Relaxed structures: WMoSe4

In strained WMoSe4, one W atom in 4 was replaced by Cr, Sb or Bi. All runs used one cell of 24 atoms, in which the atoms and the lattice normal to the strained plane relaxed.

WMoSe4 (P-6m2), under +2.4% of biaxial strain in the (0001) plane, relaxed in rev-vdW-DF2 (VASP):
{"group": "P-6m2", "cell": {"a": 3.358, "c": 12.965}, "sites": [["Mo", "1c", "1/3", "2/3", 0], ["Se", "2h", "1/3", "2/3", 0.3714], ["Se", "2i", "2/3", "1/3", 0.1279], ["W", "1f", "2/3", "1/3", 0.5]]}

Cr substituting for W in WMoSe4 (P-6m2), under +2.4% of biaxial strain in the (0001) plane, 1 in 4, relaxed in rev-vdW-DF2 (VASP) (doubtful):
{"group": "P-6m2", "cell": {"a": 6.716, "c": 12.903}, "sites": [["Cr", "1b", 0, 0, 0.5], ["Mo", "1c", "1/3", "2/3", 0], ["Mo", "3j", 0.3333, 0.1667, 0], ["Se", "2g", 0, 0, 0.1284], ["Se", "2h", "1/3", "2/3", 0.3706], ["Se", "6n", 0.3239, 0.162, 0.3745], ["Se", "6n", 0.5001, 0.0002, 0.1286], ["W", "3k", 0.0005, 0.5003, 0.5]]}

Sb substituting for W in WMoSe4 (P-6m2), under +2.4% of biaxial strain in the (0001) plane, 1 in 4, spin-polarized, relaxed in rev-vdW-DF2 (VASP):
{"group": "P-6m2", "cell": {"a": 6.716, "c": 12.933}, "sites": [["Mo", "1c", "1/3", "2/3", 0], ["Mo", "3j", 0.3336, 0.1668, 0], ["Sb", "1b", 0, 0, 0.5], ["Se", "2g", 0, 0, 0.1281], ["Se", "2h", "1/3", "2/3", 0.3756], ["Se", "6n", 0.0001, 0.5, 0.1283], ["Se", "6n", 0.3524, 0.1762, 0.3653], ["W", "3k", 0.5059, 0.0119, 0.5]]}

Bi substituting for W in WMoSe4 (P-6m2), under +2.4% of biaxial strain in the (0001) plane, 1 in 4, relaxed in rev-vdW-DF2 (VASP):
{"group": "P-6m2", "cell": {"a": 6.716, "c": 12.981}, "sites": [["Bi", "1b", 0, 0, 0.5], ["Mo", "1c", "1/3", "2/3", 0], ["Mo", "3j", 0.3336, 0.1668, 0], ["Se", "2g", 0, 0, 0.1277], ["Se", "2h", "1/3", "2/3", 0.377], ["Se", "6n", 0.0002, 0.5001, 0.1278], ["Se", "6n", 0.3622, 0.1811, 0.3618], ["W", "3k", 0.5071, 0.0142, 0.5]]}
